Relaxed structures: In2GaAsSb2

Films of In2GaAsSb2 with (010) faces were cut to different thicknesses. Each has the bulk's composition, and bare surfaces. Indices refer to the conventional cell of the ordered crystal (Imm2). The in-plane lattice was held at the bulk's, and all atoms relaxed.

In2GaAsSb2 (Imm2), relaxed in PBE (VASP):
{"group": "Imm2", "cell": {"a": 4.482, "b": 13.495, "c": 6.331}, "sites": [["As", "2a", 0, 0, 0.2735], ["Ga", "2b", 0, 0.5, 0.9825], ["In", "4d", 0, 0.1559, 0.0107], ["Sb", "4d", 0, 0.3404, 0.2363]]}

The (010) surface of In2GaAsSb2 (Imm2), 6.7 Å film, relaxed in PBE (VASP):
6
Lattice="6.3313 0 0 0 4.4821 0 0 0 17.3086" pbc="T T F"
Sb 4.887 0 6.195
In 3.31 2.241 6.925
Ga 6.109 0 8.654
As 1.239 2.241 8.654
In 3.31 2.241 10.384
Sb 4.887 0 11.114

The (010) surface of In2GaAsSb2 (Imm2), 13.5 Å film, relaxed in PBE (VASP):
12
Lattice="6.3313 0 0 0 4.4821 0 0 0 24.0562" pbc="T T F"
Sb 4.923 0 6.207
In 3.45 2.241 7.089
Ga 6.316 0 8.522
As 1.324 2.241 8.678
Sb 4.753 0 10.744
In 2.976 2.241 10.82
In 6.142 0 13.237
Sb 1.587 2.241 13.312
As 4.49 0 15.379
Ga 3.151 2.241 15.534
In 0.284 0 16.967
Sb 1.757 2.241 17.849

The (010) surface of In2GaAsSb2 (Imm2), 20.2 Å film, relaxed in PBE (VASP):
18
Lattice="6.3313 0 0 0 4.4821 0 0 0 30.8039" pbc="T T F"
Sb 4.954 0 6.208
In 3.477 2.241 7.081
Ga 0.004 0 8.531
As 1.348 2.241 8.666
Sb 4.789 0 10.766
In 3.023 2.241 10.786
In 6.187 0 13.268
Sb 1.605 2.241 13.265
As 4.554 0 15.402
Ga 3.234 2.241 15.402
In 6.187 0 17.536
Sb 1.605 2.241 17.539
Sb 4.789 0 20.038
In 3.023 2.241 20.018
As 1.348 2.241 22.138
Ga 0.004 0 22.273
In 3.477 2.241 23.723
Sb 4.954 0 24.595
